Relaxed structures: SnGe

Films of SnGe with (010) faces were cut to different thicknesses. Hydrogen caps every broken bond. Indices refer to the conventional cell of the ordered crystal (Imm2). On the cubic axes of the simpler crystal in which Ge and Sn aren't told apart, (010) is of the type {110}. The in-plane lattice was held at the bulk's, and all atoms relaxed.

SnGe (Imm2), relaxed in PBE (VASP):
{"group": "Imm2", "cell": {"a": 4.393, "b": 13.126, "c": 6.229}, "sites": [["Ge", "2a", 0, 0, 0.0217], ["Ge", "4d", 0, 0.1604, 0.2394], ["Sn", "2b", 0, 0.5, 0.272], ["Sn", "4d", 0, 0.3274, 0.9887]]}

The (010) surface of SnGe (Imm2), 6.6 Å film, hydrogen-capped, relaxed in PBE (VASP):
10
Lattice="4.3934 0 0 0 6.2291 0 0 0 20.3809" pbc="T T F"
H 0 5.435 6.468
H 2.197 2.541 6.952
Sn 0 0.045 7.991
Ge 2.197 1.542 8.146
Ge 2.197 2.93 10.19
Sn 0 4.47 10.19
Ge 2.197 1.542 12.235
Sn 0 0.045 12.39
H 2.197 2.541 13.429
H 0 5.435 13.913

The (010) surface of SnGe (Imm2), 13.1 Å film, hydrogen-capped, relaxed in PBE (VASP):
16
Lattice="4.3934 0 0 0 6.2291 0 0 0 26.9431" pbc="T T F"
H 0 5.465 6.451
H 2.197 2.571 6.975
Sn 0 0.062 7.983
Ge 2.197 1.557 8.16
Ge 2.197 2.943 10.219
Sn 0 4.491 10.191
Ge 2.197 1.589 12.312
Sn 0 0.034 12.444
Sn 2.197 3.149 14.499
Ge 0 4.704 14.631
Ge 0 6.057 16.725
Sn 2.197 1.377 16.752
Ge 0 4.672 18.783
Sn 2.197 3.176 18.961
H 0 5.686 19.969
H 2.197 2.351 20.492

The (010) surface of SnGe (Imm2), 19.7 Å film, hydrogen-capped, relaxed in PBE (VASP):
22
Lattice="4.3934 0 0 0 6.2291 0 0 0 33.5054" pbc="T T F"
H 0 5.469 6.45
H 2.197 2.578 6.964
Sn 0 0.07 7.979
Ge 2.197 1.567 8.151
Ge 2.197 2.952 10.21
Sn 0 4.503 10.193
Ge 2.197 1.6 12.305
Sn 0 0.044 12.451
Sn 2.197 3.16 14.491
Ge 0 4.716 14.646
Sn 2.197 1.398 16.753
Ge 0 6.069 16.753
Ge 0 4.716 18.859
Sn 2.197 3.16 19.014
Sn 0 0.044 21.054
Ge 2.197 1.6 21.201
Ge 2.197 2.952 23.295
Sn 0 4.503 23.312
Ge 2.197 1.567 25.354
Sn 0 0.07 25.526
H 2.197 2.578 26.542
H 0 5.469 27.056
